Relaxed structures: Cd2SnS3

In Cd2SnS3, every Cd atom was replaced by Mg, Zn, Hg or Pb. Each began in the structure of Cd2SnS3, and the atoms and the lattice relaxed within its symmetry.

Cd2SnS3 (P-3m1), relaxed in WC (GPAW):
{"group": "P-3m1", "cell": {"a": 3.908, "c": 9.5}, "sites": [["Cd", "2d", "1/3", "2/3", 0.6596], ["S", "1b", 0, 0, 0.5], ["S", "2d", "1/3", "2/3", 0.1815], ["Sn", "1a", 0, 0, 0]]}

Hg2SnS3 (P-3m1), unstable to distortion according to a learned potential, relaxed in WC (GPAW):
{"group": "P-3m1", "cell": {"a": 3.945, "c": 9.488}, "sites": [["Hg", "2d", "1/3", "2/3", 0.66], ["S", "1b", 0, 0, 0.5], ["S", "2d", "1/3", "2/3", 0.1684], ["Sn", "1a", 0, 0, 0]]}

Hg2SnS3 (P-3m1), unstable to distortion according to a learned potential, relaxed in r2SCAN (our DFT code):
{"group": "P-3m1", "cell": {"a": 3.976, "c": 9.59}, "sites": [["Hg", "2d", "1/3", "2/3", 0.6592], ["S", "1b", 0, 0, 0.5], ["S", "2d", "1/3", "2/3", 0.1667], ["Sn", "1a", 0, 0, 0]]}

Hg2SnS3 (P-3m1), held on the lattice of Cd2SnS3, relaxed in PBEsol (our DFT code):
{"group": "P-3m1", "cell": {"a": 3.91, "c": 9.51}, "sites": [["Hg", "2d", "1/3", "2/3", 0.6595], ["S", "1b", 0, 0, 0.5], ["S", "2d", "1/3", "2/3", 0.1688], ["Sn", "1a", 0, 0, 0]]}
